Relaxed structures: Ta2Si3C5

One point defect at a time was put into Ta2Si3C5: C vacancy (site 2 of 5); Si vacancy (site 1 of 3); Li interstitial. The perfect cell has 40 atoms. Its lattice was held, and the atoms relaxed.

A neutral C vacancy (site 2 of 5) in Ta2Si3C5 (R3m), 40-atom cell, relaxed in PBEsol (VASP):
{"group": "R3m", "cell": {"a": 6.338, "c": 40.736}, "sites": [["C", "3a", 0, 0, 0.1003], ["C", "3a", 0, 0, 0.296], ["C", "3a", 0, 0, 0.4951], ["C", "3a", 0, 0, 0.706], ["C", "9b", 0.0089, 0.5044, 0.2957], ["C", "9b", 0.0138, 0.5069, 0.9003], ["C", "9b", 0.1668, 0.3335, 0.4339], ["C", "9b", 0.1677, 0.3354, 0.039], ["C", "9b", 0.1679, 0.3359, 0.8286], ["Si", "3a", 0, 0, 0.1477], ["Si", "3a", 0, 0, 0.7526], ["Si", "3a", 0, 0, 0.9597], ["Si", "9b", 0.0034, 0.5017, 0.9483], ["Si", "9b", 0.1669, 0.3337, 0.086], ["Si", "9b", 0.1672, 0.3344, 0.4815], ["Ta", "3a", 0, 0, 0.3491], ["Ta", "3a", 0, 0, 0.5474], ["Ta", "9b", 0.0352, 0.5176, 0.5475], ["Ta", "9b", 0.1673, 0.3347, 0.6829]]}

A neutral Si vacancy (site 1 of 3) in Ta2Si3C5 (R3m), 40-atom cell, relaxed in PBEsol (VASP):
{"group": "R3m", "cell": {"a": 6.338, "c": 40.736}, "sites": [["C", "3a", 0, 0, 0.0999], ["C", "3a", 0, 0, 0.2979], ["C", "3a", 0, 0, 0.4948], ["C", "3a", 0, 0, 0.7055], ["C", "3a", 0, 0, 0.8987], ["C", "9b", 0.0277, 0.5139, 0.2999], ["C", "9b", 0.1668, 0.3335, 0.4334], ["C", "9b", 0.167, 0.3339, 0.8282], ["C", "9b", 0.1676, 0.3351, 0.0388], ["C", "9b", 0.1682, 0.3364, 0.2366], ["Si", "3a", 0, 0, 0.1475], ["Si", "3a", 0, 0, 0.7521], ["Si", "9b", 0.1668, 0.3336, 0.4808], ["Si", "9b", 0.1669, 0.3337, 0.0857], ["Si", "9b", 0.1669, 0.3338, 0.2847], ["Ta", "3a", 0, 0, 0.3507], ["Ta", "3a", 0, 0, 0.548], ["Ta", "9b", 0.0003, 0.5001, 0.3487], ["Ta", "9b", 0.1674, 0.3349, 0.8812]]}

A neutral Li interstitial in Ta2Si3C5 (R3m), 40-atom cell, relaxed in PBEsol (VASP):
41
Lattice="6.3383 0 0 3.1692 -5.4891 0 -3.1692 1.8297 -13.5788" pbc="T T T"
C 4.71 -0.94 -13.364
C 3.115 1.799 -13.375
C 3.136 -3.68 -13.314
C 1.55 -0.933 -13.314
Si -0.046 -1.859 -12.82
Si 3.131 -1.852 -12.791
Si -1.633 0.89 -12.82
Si 1.546 0.892 -12.79
C -0.036 -1.853 -10.908
C 3.139 -1.847 -10.893
C -1.623 0.896 -10.908
C 1.555 0.898 -10.883
Si 1.551 -2.764 -10.334
Si 4.721 -2.76 -10.328
Si -0.036 -0.021 -10.346
Si 3.139 -0.02 -10.328
C 1.571 -2.753 -8.462
C -0.038 -0.022 -8.457
C 4.728 -2.73 -8.44
C 3.169 -0.029 -8.44
Ta 6.31 -3.676 -7.559
Ta 3.156 -3.686 -7.549
Ta 1.555 -0.913 -7.549
Ta 4.743 -0.921 -7.502
Si 4.739 -4.583 -5.474
C 3.133 -3.645 -5.369
C 6.384 -3.633 -5.401
C 1.579 -0.953 -5.369
C 4.742 -0.921 -5.348
Si 7.954 -4.599 -4.826
Si 3.155 -1.838 -4.813
Si 6.333 -1.791 -4.826
Li 6.13 -3.78 -3.542
C 3.078 -1.882 -2.93
C 7.793 -4.592 -2.833
C 6.258 -1.934 -2.833
C 4.734 -4.586 -2.49
Ta 1.577 -2.749 -1.943
Ta -0.086 -0.05 -1.931
Ta 4.603 -2.7 -1.849
Ta 3.133 -0.153 -1.849
